Relaxed structures: Y3MoC3

One point defect at a time was put into Y3MoC3: C vacancy (site 2 of 2); Y vacancy (site 1 of 2); Mo vacancy. The perfect cell has 28 atoms. Its lattice was held, and the atoms relaxed.

Y3MoC3 (Cmcm), relaxed in PBEsol:
{"group": "Cmcm", "cell": {"a": 8.787, "b": 10.378, "c": 5.093}, "sites": [["C", "4c", 0, 0.1246, 0.25], ["C", "8g", 0.2094, 0.3787, 0.25], ["Mo", "4c", 0, 0.3112, 0.25], ["Y", "4c", 0, 0.1103, 0.75], ["Y", "8g", 0.2173, 0.3824, 0.75]]}

A neutral C vacancy (site 2 of 2) in Y3MoC3 (Cmcm), 28-atom cell, relaxed in r2SCAN:
27
Lattice="4.4128 -5.2828 5.1556 4.4128 5.2828 5.1556 -4.4128 5.2828 5.1556" pbc="T T T"
C -0.011 1.315 1.314
Y 2.529 -1.232 3.867
Y 0.074 1.155 3.867
C 2.57 1.362 3.867
Mo 4.402 -2.011 6.444
C -0.011 1.315 6.419
Mo -0.01 3.271 6.445
C -1.842 4.014 6.421
Y 4.419 4.111 6.449
Y -1.904 6.523 6.429
Y 1.901 6.489 6.408
C 2.571 -1.269 6.468
Y 2.509 1.24 6.46
C 1.824 4.004 6.477
Y 2.491 -1.153 9.022
Y 6.314 -1.245 9.022
Y -0.018 1.152 9.022
C 2.574 1.319 9.022
C 6.258 1.268 9.022
Mo 4.431 2.023 9.022
Y 1.934 3.941 9.022
C 4.445 3.972 9.022
Mo -0.054 7.298 9.022
C -0.019 9.213 9.022
C 1.824 4.004 11.567
Y 4.419 4.111 11.596
Y 1.901 6.489 11.636

A neutral C vacancy (site 2 of 2) in Y3MoC3 (Cmcm), 28-atom cell, relaxed in PBEsol:
27
Lattice="4.3937 -5.189 5.0932 4.3937 5.189 5.0932 -4.3937 5.189 5.0932" pbc="T T T"
C -0.011 1.301 1.298
Y 2.506 -1.229 3.82
Y 0.064 1.143 3.82
C 2.533 1.34 3.82
C -0.011 1.301 6.342
C -1.867 3.923 6.345
Y 1.902 6.392 6.313
Mo 4.386 -1.941 6.366
C 2.526 -1.266 6.388
Y 2.487 1.235 6.378
Mo -0.008 3.248 6.367
C 1.852 3.928 6.397
Y 4.398 4.037 6.369
Y -1.907 6.424 6.355
Y 6.301 -1.24 8.913
Y 2.493 -1.134 8.913
Y -0.01 1.129 8.913
C 2.528 1.305 8.913
C 6.264 1.268 8.913
Mo 4.406 1.96 8.913
Y 1.926 3.87 8.913
C 4.419 3.896 8.913
Mo -0.045 7.114 8.913
C -0.002 9.024 8.913
C 1.852 3.928 11.43
Y 4.398 4.037 11.457
Y 1.902 6.392 11.513

A neutral Y vacancy (site 1 of 2) in Y3MoC3 (Cmcm), 28-atom cell, relaxed in r2SCAN:
{"group": "Imm2", "cell": {"a": 8.826, "b": 10.311, "c": 10.566}, "sites": [["C", "2a", 0, 0, 0.8572], ["C", "2b", 0, 0.5, 0.8808], ["C", "4c", 0.1942, 0.5, 0.6168], ["C", "4c", 0.2066, 0, 0.6096], ["C", "4d", 0, 0.2626, 0.1333], ["C", "8e", 0.2097, 0.2519, 0.3799], ["Mo", "2a", 0, 0, 0.6788], ["Mo", "2b", 0, 0.5, 0.6954], ["Mo", "4d", 0, 0.2559, 0.3135], ["Y", "2b", 0, 0.5, 0.1108], ["Y", "4c", 0.2157, 0, 0.3739], ["Y", "4c", 0.2213, 0.5, 0.3871], ["Y", "4d", 0, 0.2412, 0.8995], ["Y", "8e", 0.2195, 0.252, 0.6199]]}

A neutral Y vacancy (site 1 of 2) in Y3MoC3 (Cmcm), 28-atom cell, relaxed in PBEsol:
{"group": "Imm2", "cell": {"a": 8.787, "b": 10.186, "c": 10.378}, "sites": [["C", "2a", 0, 0, 0.8563], ["C", "2b", 0, 0.5, 0.88], ["C", "4c", 0.1975, 0.5, 0.617], ["C", "4c", 0.2103, 0, 0.611], ["C", "4d", 0, 0.2611, 0.1344], ["C", "8e", 0.2127, 0.2515, 0.3795], ["Mo", "2a", 0, 0, 0.6761], ["Mo", "2b", 0, 0.5, 0.693], ["Mo", "4d", 0, 0.2556, 0.3166], ["Y", "2b", 0, 0.5, 0.112], ["Y", "4c", 0.2156, 0, 0.3728], ["Y", "4c", 0.2214, 0.5, 0.3848], ["Y", "4d", 0, 0.242, 0.8991], ["Y", "8e", 0.2196, 0.2512, 0.6207]]}

A neutral Mo vacancy in Y3MoC3 (Cmcm), 28-atom cell, relaxed in r2SCAN:
{"group": "Imm2", "cell": {"a": 8.826, "b": 10.311, "c": 10.566}, "sites": [["C", "2a", 0, 0, 0.8961], ["C", "2b", 0, 0.5, 0.8728], ["C", "4c", 0.2053, 0.5, 0.6214], ["C", "4c", 0.2391, 0, 0.6128], ["C", "4d", 0, 0.2479, 0.1277], ["C", "8e", 0.2076, 0.2525, 0.3785], ["Mo", "2b", 0, 0.5, 0.6911], ["Mo", "4d", 0, 0.25, 0.3102], ["Y", "2a", 0, 0, 0.1134], ["Y", "2b", 0, 0.5, 0.1111], ["Y", "4c", 0.2185, 0, 0.3844], ["Y", "4c", 0.2347, 0.5, 0.3717], ["Y", "4d", 0, 0.2472, 0.8955], ["Y", "8e", 0.2183, 0.2423, 0.6163]]}

A neutral Mo vacancy in Y3MoC3 (Cmcm), 28-atom cell, relaxed in PBEsol:
{"group": "Imm2", "cell": {"a": 8.787, "b": 10.186, "c": 10.378}, "sites": [["C", "2a", 0, 0, 0.8923], ["C", "2b", 0, 0.5, 0.8723], ["C", "4c", 0.2089, 0.5, 0.622], ["C", "4c", 0.2398, 0, 0.6153], ["C", "4d", 0, 0.2484, 0.1273], ["C", "8e", 0.2099, 0.2517, 0.3783], ["Mo", "2b", 0, 0.5, 0.6886], ["Mo", "4d", 0, 0.2503, 0.3122], ["Y", "2a", 0, 0, 0.1129], ["Y", "2b", 0, 0.5, 0.1122], ["Y", "4c", 0.2183, 0, 0.3827], ["Y", "4c", 0.2334, 0.5, 0.3717], ["Y", "4d", 0, 0.2486, 0.8938], ["Y", "8e", 0.2186, 0.2439, 0.6174]]}
